Relaxed structures: CdS

One point defect at a time was put into CdS: S vacancy; Cd vacancy; Cd interstitial. The perfect cell has 36 atoms. Its lattice was held, and the atoms relaxed.

A neutral S vacancy in CdS (P63mc), 36-atom cell, relaxed in PBEsol (VASP):
{"group": "R3m", "cell": {"a": 12.389, "c": 20.163}, "sites": [["Cd", "3a", 0, 0, 0.2774], ["Cd", "3a", 0, 0, 0.6113], ["Cd", "3a", 0, 0, 0.9129], ["Cd", "9b", 0.0979, 0.1959, 0.7868], ["Cd", "9b", 0.1098, 0.5549, 0.1119], ["Cd", "9b", 0.11, 0.22, 0.1066], ["Cd", "18c", 0.0009, 0.3357, 0.2794], ["S", "3a", 0, 0, 0.1517], ["S", "3a", 0, 0, 0.4862], ["S", "9b", 0.1059, 0.2118, 0.9793], ["S", "9b", 0.1092, 0.2185, 0.659], ["S", "9b", 0.1109, 0.5555, 0.986], ["S", "18c", 0.0018, 0.3313, 0.8191]]}

A neutral Cd vacancy in CdS (P63mc), 36-atom cell, spin-polarized, relaxed in PBEsol (VASP):
{"group": "R3m", "cell": {"a": 12.389, "c": 20.163}, "sites": [["Cd", "3a", 0, 0, 0.2789], ["Cd", "3a", 0, 0, 0.6104], ["Cd", "9b", 0.1069, 0.2139, 0.7791], ["Cd", "9b", 0.1091, 0.5546, 0.1114], ["Cd", "9b", 0.1102, 0.2204, 0.1074], ["Cd", "18c", 0.002, 0.3296, 0.9449], ["S", "3a", 0, 0, 0.1533], ["S", "3a", 0, 0, 0.4847], ["S", "3a", 0, 0, 0.8268], ["S", "9b", 0.1069, 0.2138, 0.9837], ["S", "9b", 0.1097, 0.5548, 0.9854], ["S", "9b", 0.111, 0.2221, 0.6525], ["S", "18c", 0.0015, 0.3344, 0.8186]]}

A neutral Cd interstitial in CdS (P63mc), 36-atom cell, relaxed in PBEsol (VASP):
{"group": "R3m", "cell": {"a": 12.389, "c": 20.163}, "sites": [["Cd", "3a", 0, 0, 0.9332], ["Cd", "9b", 0.1064, 0.2127, 0.4951], ["Cd", "9b", 0.108, 0.554, 0.8356], ["Cd", "9b", 0.1103, 0.5552, 0.501], ["Cd", "9b", 0.2188, 0.4375, 0.6709], ["Cd", "9b", 0.2217, 0.4434, 0.9985], ["Cd", "9b", 0.2221, 0.4443, 0.3334], ["S", "9b", 0.1065, 0.5533, 0.7111], ["S", "9b", 0.1092, 0.2183, 0.7095], ["S", "9b", 0.1105, 0.221, 0.3708], ["S", "9b", 0.2154, 0.4308, 0.5389], ["S", "9b", 0.2199, 0.1099, 0.5422], ["S", "9b", 0.2222, 0.4444, 0.8738]]}
